Relaxed structures: Co7P4

One point defect at a time was put into Co7P4: P vacancy (8-fold site); Co vacancy (12-fold site); Co vacancy (4-fold site). The perfect cell has 33 atoms. Its lattice was held, and the atoms relaxed.

A neutral P vacancy (8-fold site) in Co7P4 (P-6m2), 33-atom cell, spin-polarized, relaxed in PBEsol:
32
Lattice="-6.5005 0 -3.1731 3.2503 5.6296 -3.1731 3.2503 -5.6296 -3.1731" pbc="T T T"
Co -3.237 0.394 -6.353
Co 3.345 0.389 -6.397
P 0.002 3.717 -6.369
Co -1.215 -3.039 -6.347
P -3.218 -1.86 -6.323
Co 0.072 -0.042 -6.346
Co -1.96 2.606 -6.34
Co 2.024 2.572 -6.345
Co -3.198 -3.44 -4.788
P 0.055 -2.078 -4.788
Co -4.602 -1.096 -4.76
Co 1.981 -1.149 -4.783
Co 4.632 -1.125 -4.766
P -1.71 0.975 -4.789
P 1.779 0.964 -4.821
Co 0.04 2.18 -4.753
P 3.265 3.535 -4.772
Co 1.328 4.428 -4.787
P -1.423 -4.638 -4.731
Co 3.33 -3.364 -4.732
Co -1.87 -1.14 -4.732
P -4.679 1.034 -4.747
P 4.801 0.993 -4.73
P -3.196 3.607 -4.698
Co -1.265 4.488 -4.737
Co 2.561 -5.24 -3.536
Co 1.316 -3.051 -3.219
Co 2.019 2.587 -3.173
P 0.057 3.72 -3.173
Co -3.2 0.386 -3.127
Co -1.914 2.539 -3.123
Co -0.681 0.402 -2.811

A neutral Co vacancy (12-fold site) in Co7P4 (P-6m2), 33-atom cell, spin-polarized, relaxed in PBEsol:
{"group": "R32", "cell": {"a": 11.259, "c": 9.519}, "sites": [["Co", "6c", 0, 0, 0.3053], ["Co", "9d", 0, 0.5381, 0], ["Co", "9e", 0, 0.1955, 0.5], ["Co", "18f", 0.0003, 0.2004, 0.169], ["Co", "18f", 0.0045, 0.5392, 0.6674], ["P", "9d", 0, 0.3316, 0], ["P", "9e", 0, 0.8215, 0.5], ["P", "18f", 0.001, 0.8228, 0.8273]]}
